Mg4Au5Al (P4/mmm)

The starting structure is a calculated one from the Alexandria database (agm003646071).

How was it computed?
Structure relaxed by r2SCAN in our DFT code. Relaxed separately: PBEsol (our DFT code) and the machine-learned potential MACE-MPA-0.

Computing times, on virtual CPUs of a shared AMD EPYC server
Method | k-points | One run
r2SCAN (our DFT code) | 9×9×2 | 60 s on 1 CPU
r2SCAN (VASP) | 9×9×2 | not given
PBEsol (our DFT code) | 9×9×2 | 46 s on 1 CPU
r2SCAN+D3(BJ)-ATM (our DFT code) | 9×9×2 | 29 s on 1 CPU
HSE06 (our DFT code) | 9×9×2 | 2 min on 6 CPUs
HISS (our DFT code) | 9×9×2 | 97 s on 6 CPUs
MACE-MPA-0 | n/a | under 1 s on 1 CPU
One run is the wall time to compute the 10-atom cell from scratch, at fixed geometry with those k-points, plus any analysis of its bands, orbitals and charges, which differs between methods.

The density of states is a broadened average over interpolated bands, and can be 20% or more from the value at the Fermi level itself.

Where are the atoms?
The crystal is tetragonal (P4/mmm). Its primitive cell in POSCAR format:
Mg4Au5Al
1.0
3.2492 0 0
0 3.2492 0
0 0 16.2822
Mg Al Au
4 1 5
Direct
0 0 0.1013
0 0 0.8987
0 0 0.3028
0 0 0.6972
0 0 0.5
0.5 0.5 0
0.5 0.5 0.2023
0.5 0.5 0.7977
0.5 0.5 0.4086
0.5 0.5 0.5914

What does the calculation predict?
Formation energy (eV/atom): r2SCAN gives −0.553, PBEsol gives −0.554, MACE-MPA-0 gives −0.550
Volume per atom (Å³): r2SCAN gives 17.19, PBEsol gives 17.00, MACE-MPA-0 gives 17.65
Bulk modulus (GPa): MACE-MPA-0 gives 81
Density of states at E_F (states/eV per atom): r2SCAN gives 0.23, PBEsol gives 0.25
Highest phonon at Γ (cm⁻¹): PBEsol gives 273, MACE-MPA-0 gives 251

It has no band gap in r2SCAN. It has none in HSE06 or HISS either. The force field EAM has no result, as it relaxes the parent to another structure.

What is known of its stability?
At 0 K, MACE-MPA-0 finds no imaginary vibration in a supercell of 40 atoms.